Relaxed structures: Y3Ag2AuMg3

In Y3Ag2AuMg3, every Au atom was replaced by Li, Cu or Hg. Each began in the structure of Y3Ag2AuMg3, and the atoms and the lattice relaxed within its symmetry.

Y3Ag2AuMg3 (Amm2), unstable to distortion according to a learned potential, relaxed in r2SCAN:
{"group": "Amm2", "cell": {"a": 4.552, "b": 13.083, "c": 6.984}, "sites": [["Ag", "4e", 0.5, 0.1248, 0.8929], ["Au", "2b", 0.5, 0, 0.2521], ["Mg", "2a", 0, 0, 0.004], ["Mg", "4e", 0.5, 0.1626, 0.4998], ["Y", "2a", 0, 0, 0.5422], ["Y", "4d", 0, 0.2159, 0.2081]]}

Y3Ag2AuMg3 (Amm2), unstable to distortion according to a learned potential, relaxed in PBEsol:
{"group": "Amm2", "cell": {"a": 4.606, "b": 12.667, "c": 6.895}, "sites": [["Ag", "4e", 0.5, 0.1219, 0.8912], ["Au", "2b", 0.5, 0, 0.2489], ["Mg", "2a", 0, 0, 0.0015], ["Mg", "4e", 0.5, 0.1644, 0.4999], ["Y", "2a", 0, 0, 0.5392], ["Y", "4d", 0, 0.2194, 0.2141]]}

Y3LiAg2Mg3 (Amm2), relaxed in PBEsol:
{"group": "Amm2", "cell": {"a": 4.914, "b": 11.883, "c": 7.191}, "sites": [["Ag", "4e", 0.5, 0.1163, 0.8718], ["Li", "2b", 0.5, 0, 0.2075], ["Mg", "2a", 0, 0, 0.001], ["Mg", "4e", 0.5, 0.17, 0.5028], ["Y", "2a", 0, 0, 0.5686], ["Y", "4d", 0, 0.2288, 0.2368]]}

Y3CuAg2Mg3 (Amm2), unstable to distortion according to a learned potential, relaxed in PBEsol:
{"group": "Amm2", "cell": {"a": 4.727, "b": 12.505, "c": 6.684}, "sites": [["Ag", "4e", 0.5, 0.1199, 0.9018], ["Cu", "2b", 0.5, 0, 0.2386], ["Mg", "2a", 0, 0, 0.0082], ["Mg", "4e", 0.5, 0.1603, 0.4938], ["Y", "2a", 0, 0, 0.536], ["Y", "4d", 0, 0.2235, 0.2131]]}

Y3Ag2HgMg3 (Amm2), relaxed in PBEsol:
{"group": "Amm2", "cell": {"a": 4.674, "b": 12.122, "c": 7.253}, "sites": [["Ag", "4e", 0.5, 0.118, 0.8747], ["Hg", "2b", 0.5, 0, 0.2384], ["Mg", "2a", 0, 0, 0.9899], ["Mg", "4e", 0.5, 0.1709, 0.5062], ["Y", "2a", 0, 0, 0.5591], ["Y", "4d", 0, 0.2191, 0.2254]]}
